Relaxed structures: LiCuHBr

Films of LiCuHBr with (11-20) faces were cut to different thicknesses. Each has the bulk's composition, and bare surfaces. Indices refer to the conventional cell of the ordered crystal (R3m). The in-plane lattice was held at the bulk's, and all atoms relaxed.

LiCuHBr (R3m), relaxed in PBE (GPAW):
{"group": "R3m", "cell": {"a": 3.773, "c": 16.804}, "sites": [["Br", "3a", 0, 0, 0.3147], ["Cu", "3a", 0, 0, 0.9046], ["H", "3a", 0, 0, 0.812], ["Li", "3a", 0, 0, 0.4686]]}

The (11-20) surface of LiCuHBr (R3m), 3.8 Å film, relaxed in PBE (GPAW):
8
Lattice="6.0101 0.0013 0 -2.3703 6.0905 0 0 0 14.8833" pbc="T T F"
Br 4.081 4.659 6.283
H 2.02 1.917 6.824
Cu 3.417 2.399 7.28
Li 0.766 3.208 7.38
Li 1.952 0.163 7.503
Cu 2.232 5.445 7.603
H 0.835 4.963 8.059
Br 5.266 1.614 8.6

The (11-20) surface of LiCuHBr (R3m), 5.6 Å film, relaxed in PBE (GPAW):
12
Lattice="6.0101 0.0013 0 -2.3703 6.0905 0 0 0 16.7665" pbc="T T F"
Br 3.962 4.892 6.305
H 1.887 1.827 6.846
Li 2.503 0.019 6.907
Cu 3.084 2.803 6.987
Br 4.917 1.597 8.383
Li 0.981 2.831 8.383
H 0.843 4.904 8.383
Cu 2.426 5.094 8.383
Cu 3.084 2.803 9.779
Li 2.503 0.019 9.86
H 1.887 1.827 9.921
Br 3.962 4.892 10.461

The (11-20) surface of LiCuHBr (R3m), 7.5 Å film, relaxed in PBE (GPAW):
16
Lattice="6.0101 0.0013 0 -2.3703 6.0905 0 0 0 18.6498" pbc="T T F"
Br 3.835 4.981 6.183
Cu 3.115 2.878 6.94
H 1.979 1.826 7.04
Li -0.01 6.071 6.976
Cu 2.312 5.256 8.232
Br 4.983 1.738 8.405
H 0.778 4.901 8.372
Li 1.206 2.808 8.547
Li 0.02 5.853 10.102
Br 3.798 4.783 10.245
H 1.964 1.856 10.278
Cu 3.497 2.211 10.417
H 0.794 4.872 11.61
Li 1.176 3.026 11.674
Cu 1.93 5.923 11.71
Br 5.02 1.936 12.467
